Relaxed structures: WMoSe2Te2

In WMoSe2Te2, every Mo atom was replaced by Ti or Nb. Each began in the structure of WMoSe2Te2, and the atoms and the lattice relaxed within its symmetry.

WMoSe2Te2 (P3m1), relaxed in PBE+D3(BJ) (VASP):
{"group": "P3m1", "cell": {"a": 3.387, "c": 13.249}, "sites": [["Mo", "1a", 0, 0, 0.7642], ["Se", "1a", 0, 0, 0.1125], ["Se", "1b", "1/3", "2/3", 0.8867], ["Te", "1a", 0, 0, 0.3781], ["Te", "1b", "1/3", "2/3", 0.6228], ["W", "1b", "1/3", "2/3", 0.2358]]}

WTiSe2Te2 (P3m1), relaxed in PBE+D3(BJ) (VASP):
{"group": "P3m1", "cell": {"a": 3.453, "c": 13.177}, "sites": [["Se", "1a", 0, 0, 0.112], ["Se", "1b", "1/3", "2/3", 0.8862], ["Te", "1a", 0, 0, 0.3752], ["Te", "1b", "1/3", "2/3", 0.6227], ["Ti", "1a", 0, 0, 0.7702], ["W", "1b", "1/3", "2/3", 0.2338]]}

WNbSe2Te2 (P3m1), relaxed in PBE+D3(BJ) (VASP):
{"group": "P3m1", "cell": {"a": 3.451, "c": 13.203}, "sites": [["Nb", "1a", 0, 0, 0.7664], ["Se", "1a", 0, 0, 0.1133], ["Se", "1b", "1/3", "2/3", 0.8902], ["Te", "1a", 0, 0, 0.3761], ["Te", "1b", "1/3", "2/3", 0.6192], ["W", "1b", "1/3", "2/3", 0.2348]]}
